Relaxed structures: Al4N3P

In Al4N3P, every Al atom was replaced by B, Ga or In. Each began in the structure of Al4N3P, and the atoms and the lattice relaxed within its symmetry.

Al4N3P (P-43m), relaxed in optB88-vdW (VASP):
{"group": "P-43m", "cell": {"a": 4.677}, "sites": [["Al", "4e", 0.2724, 0.2724, 0.2724], ["N", "3c", 0, 0.5, 0.5], ["P", "1a", 0, 0, 0]]}

B4N3P (P-43m), relaxed in r2SCAN (our DFT code):
{"group": "P-43m", "cell": {"a": 3.886}, "sites": [["B", "4e", 0.269, 0.269, 0.269], ["N", "3c", 0, 0.5, 0.5], ["P", "1a", 0, 0, 0]]}

B4N3P (P-43m), relaxed in optB88-vdW (VASP):
{"group": "P-43m", "cell": {"a": 3.898}, "sites": [["B", "4e", 0.2689, 0.2689, 0.2689], ["N", "3c", 0, 0.5, 0.5], ["P", "1a", 0, 0, 0]]}

B4N3P (P-43m), relaxed in r2SCAN+D3(BJ) (GPAW):
{"group": "P-43m", "cell": {"a": 3.874}, "sites": [["B", "4e", 0.2692, 0.2692, 0.2692], ["N", "3c", 0, 0.5, 0.5], ["P", "1a", 0, 0, 0]]}

Ga4N3P (P-43m), relaxed in optB88-vdW (VASP):
{"group": "P-43m", "cell": {"a": 4.791}, "sites": [["Ga", "4e", 0.2691, 0.2691, 0.2691], ["N", "3c", 0, 0.5, 0.5], ["P", "1a", 0, 0, 0]]}

Ga4N3P (P-43m), relaxed in r2SCAN+D3(BJ) (GPAW):
{"group": "P-43m", "cell": {"a": 4.764}, "sites": [["Ga", "4e", 0.2695, 0.2695, 0.2695], ["N", "3c", 0, 0.5, 0.5], ["P", "1a", 0, 0, 0]]}

In4N3P (P-43m), relaxed in optB88-vdW (VASP):
{"group": "P-43m", "cell": {"a": 5.27}, "sites": [["In", "4e", 0.269, 0.269, 0.269], ["N", "3c", 0, 0.5, 0.5], ["P", "1a", 0, 0, 0]]}

In4N3P (P-43m), relaxed in r2SCAN+D3(BJ) (GPAW):
{"group": "P-43m", "cell": {"a": 5.204}, "sites": [["In", "4e", 0.2693, 0.2693, 0.2693], ["N", "3c", 0, 0.5, 0.5], ["P", "1a", 0, 0, 0]]}

Ga4N3P (P-43m), held on the lattice of Al4N3P, relaxed in optB88-vdW (VASP):
{"group": "P-43m", "cell": {"a": 4.677}, "sites": [["Ga", "4e", 0.2697, 0.2697, 0.2697], ["N", "3c", 0, 0.5, 0.5], ["P", "1a", 0, 0, 0]]}

Ga4N3P (P-43m), held on the lattice of Al4N3P, relaxed in r2SCAN+D3(BJ) (GPAW):
{"group": "P-43m", "cell": {"a": 4.643}, "sites": [["Ga", "4e", 0.2701, 0.2701, 0.2701], ["N", "3c", 0, 0.5, 0.5], ["P", "1a", 0, 0, 0]]}
